Relaxed structures: NiIn6

In NiIn6, a fraction x of the Ni atoms was replaced by Co. Every composition used one cell of 14 atoms with 2 of these sites, and the atoms and the lattice relaxed.

NiIn6 (P4/mmm), relaxed in r2SCAN (VASP) (doubtful: the k-mesh, or the interpolation on it, may be too coarse):
{"group": "P4/mmm", "cell": {"a": 4.494, "c": 8.074}, "sites": [["In", "1b", 0, 0, 0.5], ["In", "1d", 0.5, 0.5, 0.5], ["In", "4i", 0, 0.5, 0.1882], ["Ni", "1a", 0, 0, 0]]}

NiIn6 (P4/mmm), relaxed in PBEsol (VASP) (doubtful: the k-mesh, or the interpolation on it, may be too coarse):
{"group": "P4/mmm", "cell": {"a": 4.465, "c": 7.992}, "sites": [["In", "1b", 0, 0, 0.5], ["In", "1d", 0.5, 0.5, 0.5], ["In", "4i", 0, 0.5, 0.1892], ["Ni", "1a", 0, 0, 0]]}

CoIn6 (P4/mmm), relaxed in r2SCAN (VASP) (doubtful: the k-mesh, or the interpolation on it, may be too coarse):
{"group": "P4/mmm", "cell": {"a": 4.496, "c": 7.978}, "sites": [["Co", "1a", 0, 0, 0], ["In", "1b", 0, 0, 0.5], ["In", "1d", 0.5, 0.5, 0.5], ["In", "4i", 0, 0.5, 0.1867]]}

CoIn6 (P4/mmm), relaxed in PBEsol (VASP) (doubtful: the k-mesh, or the interpolation on it, may be too coarse):
{"group": "P4/mmm", "cell": {"a": 4.471, "c": 7.884}, "sites": [["Co", "1a", 0, 0, 0], ["In", "1b", 0, 0, 0.5], ["In", "1d", 0.5, 0.5, 0.5], ["In", "4i", 0, 0.5, 0.1876]]}
